Relaxed structures: HfTi2Sb

In HfTi2Sb, a fraction x of the Sb atoms was replaced by Bi. Every composition used one cell of 16 atoms with 4 of these sites, and the atoms and the lattice relaxed.

HfTi2Sb (P21/m), relaxed in r2SCAN (VASP):
{"group": "P2_1/m", "cell": {"a": 3.937, "b": 3.941, "c": 10.238, "beta": 101.02}, "sites": [["Hf", "2e", 0.1985, 0.75, 0.3977], ["Sb", "2e", 0.3438, 0.75, 0.6876], ["Ti", "2e", 0.0522, 0.25, 0.1036], ["Ti", "2e", 0.4475, 0.25, 0.896]]}

HfTi2Sb (P21/m), relaxed in PBEsol (Quantum ESPRESSO):
{"group": "P2_1/m", "cell": {"a": 3.892, "b": 3.907, "c": 10.184, "beta": 100.99}, "sites": [["Hf", "2e", 0.1992, 0.75, 0.3982], ["Sb", "2e", 0.344, 0.75, 0.6888], ["Ti", "2e", 0.052, 0.25, 0.1031], ["Ti", "2e", 0.4475, 0.25, 0.8958]]}

Hf4Ti8BiSb3 (Cm), relaxed in PBEsol (Quantum ESPRESSO):
{"group": "Cm", "cell": {"a": 7.806, "b": 7.828, "c": 10.26, "beta": 100.94}, "sites": [["Bi", "2a", 0.0475, 0, 0.6897], ["Hf", "2a", 0.4734, 0.5, 0.3946], ["Hf", "2a", 0.475, 0, 0.3984], ["Hf", "4b", 0.2743, 0.2502, 0.5971], ["Sb", "2a", 0.0469, 0.5, 0.6889], ["Sb", "4b", 0.2026, 0.2496, 0.3098], ["Ti", "2a", 0.1513, 0.5, 0.1049], ["Ti", "2a", 0.1514, 0, 0.1041], ["Ti", "2a", 0.3472, 0.5, 0.8999], ["Ti", "2a", 0.3524, 0, 0.9002], ["Ti", "4b", 0.0995, 0.2527, 0.8991], ["Ti", "4b", 0.4011, 0.25, 0.1037]]}

Hf2Ti4BiSb (P-1), relaxed in PBEsol (Quantum ESPRESSO):
{"group": "P-1", "cell": {"a": 5.537, "b": 5.538, "c": 10.347, "alpha": 97.64, "beta": 97.67, "gamma": 90.1}, "sites": [["Bi", "2i", 0.0474, 0.2984, 0.6912], ["Hf", "2i", 0.025, 0.7758, 0.6005], ["Hf", "2i", 0.4761, 0.7264, 0.4034], ["Sb", "2i", 0.4525, 0.2031, 0.3096], ["Ti", "2i", 0.1531, 0.9031, 0.1008], ["Ti", "2i", 0.1533, 0.398, 0.1009], ["Ti", "2i", 0.352, 0.0967, 0.8982], ["Ti", "2i", 0.3523, 0.6022, 0.8996]]}

Hf4Ti8Bi3Sb (Cm), relaxed in PBEsol (Quantum ESPRESSO):
{"group": "Cm", "cell": {"a": 7.839, "b": 7.844, "c": 10.448, "beta": 100.79}, "sites": [["Bi", "2a", 0.0482, 0.5, 0.6929], ["Bi", "4b", 0.2024, 0.2504, 0.3086], ["Hf", "2a", 0.476, 0, 0.4051], ["Hf", "2a", 0.4777, 0.5, 0.409], ["Hf", "4b", 0.2749, 0.2498, 0.5999], ["Sb", "2a", 0.0477, 0, 0.6921], ["Ti", "2a", 0.1498, 0, 0.0983], ["Ti", "2a", 0.1498, 0.5, 0.0974], ["Ti", "2a", 0.3467, 0, 0.8985], ["Ti", "2a", 0.352, 0.5, 0.8988], ["Ti", "4b", 0.0992, 0.2474, 0.8983], ["Ti", "4b", 0.3996, 0.25, 0.0972]]}

HfTi2Bi (P21/m), relaxed in r2SCAN (VASP):
{"group": "P2_1/m", "cell": {"a": 3.965, "b": 3.964, "c": 10.576, "beta": 100.78}, "sites": [["Bi", "2e", 0.3453, 0.25, 0.6916], ["Hf", "2e", 0.2025, 0.25, 0.4045], ["Ti", "2e", 0.0501, 0.75, 0.0986], ["Ti", "2e", 0.4498, 0.75, 0.9013]]}

HfTi2Bi (P21/m), relaxed in PBEsol (Quantum ESPRESSO):
{"group": "P2_1/m", "cell": {"a": 3.926, "b": 3.926, "c": 10.551, "beta": 100.71}, "sites": [["Bi", "2e", 0.3474, 0.25, 0.693], ["Hf", "2e", 0.202, 0.25, 0.4057], ["Ti", "2e", 0.0481, 0.75, 0.0979], ["Ti", "2e", 0.4517, 0.75, 0.9017]]}
